Relaxed structures: AlB2N3

In AlB2N3, every Al atom was replaced by Sc, In or Sb. Each began in the structure of AlB2N3, and the atoms and the lattice relaxed within its symmetry.

AlB2N3 (P63/m), unstable to distortion according to a learned potential, relaxed in r2SCAN+rVV10:
{"group": "P6_3/m", "cell": {"a": 4.676, "c": 6.537}, "sites": [["Al", "2c", "1/3", "2/3", 0.25], ["B", "2a", 0, 0, 0.25], ["B", "2d", "1/3", "2/3", 0.75], ["N", "6h", 0.0481, 0.3336, 0.75]]}

AlB2N3 (P63/m), unstable to distortion according to a learned potential, relaxed in rVV10:
{"group": "P6_3/m", "cell": {"a": 4.709, "c": 6.686}, "sites": [["Al", "2c", "1/3", "2/3", 0.25], ["B", "2a", 0, 0, 0.25], ["B", "2d", "1/3", "2/3", 0.75], ["N", "6h", 0.0482, 0.3336, 0.75]]}

ScB2N3 (P63/m), unstable to distortion according to a learned potential, relaxed in r2SCAN+rVV10:
{"group": "P6_3/m", "cell": {"a": 4.853, "c": 5.893}, "sites": [["B", "2a", 0, 0, 0.25], ["B", "2d", "1/3", "2/3", 0.75], ["N", "6h", 0.0895, 0.3342, 0.75], ["Sc", "2c", "1/3", "2/3", 0.25]]}

ScB2N3 (P63/m), unstable to distortion according to a learned potential, relaxed in rVV10:
{"group": "P6_3/m", "cell": {"a": 4.889, "c": 6.037}, "sites": [["B", "2a", 0, 0, 0.25], ["B", "2d", "1/3", "2/3", 0.75], ["N", "6h", 0.0885, 0.334, 0.75], ["Sc", "2c", "1/3", "2/3", 0.25]]}

InB2N3 (P63/m), unstable to distortion according to a learned potential, relaxed in rVV10:
{"group": "P6_3/m", "cell": {"a": 4.924, "c": 6.573}, "sites": [["B", "2a", 0, 0, 0.25], ["B", "2d", "1/3", "2/3", 0.75], ["In", "2c", "1/3", "2/3", 0.25], ["N", "6h", 0.0837, 0.3336, 0.75]]}

SbB2N3 (P63/m), unstable to distortion according to a learned potential, relaxed in rVV10:
{"group": "P6_3/m", "cell": {"a": 5.014, "c": 6.597}, "sites": [["B", "2a", 0, 0, 0.25], ["B", "2d", "1/3", "2/3", 0.75], ["N", "6h", 0.1095, 0.3331, 0.75], ["Sb", "2c", "1/3", "2/3", 0.25]]}

ScB2N3 (P63/m), held on the lattice of AlB2N3, relaxed in r2SCAN+rVV10:
{"group": "P6_3/m", "cell": {"a": 4.676, "c": 6.538}, "sites": [["B", "2a", 0, 0, 0.25], ["B", "2d", "1/3", "2/3", 0.75], ["N", "6h", 0.0894, 0.3336, 0.75], ["Sc", "2c", "1/3", "2/3", 0.25]]}

ScB2N3 (P63/m), held on the lattice of AlB2N3, relaxed in rVV10:
{"group": "P6_3/m", "cell": {"a": 4.709, "c": 6.688}, "sites": [["B", "2a", 0, 0, 0.25], ["B", "2d", "1/3", "2/3", 0.75], ["N", "6h", 0.0886, 0.3335, 0.75], ["Sc", "2c", "1/3", "2/3", 0.25]]}
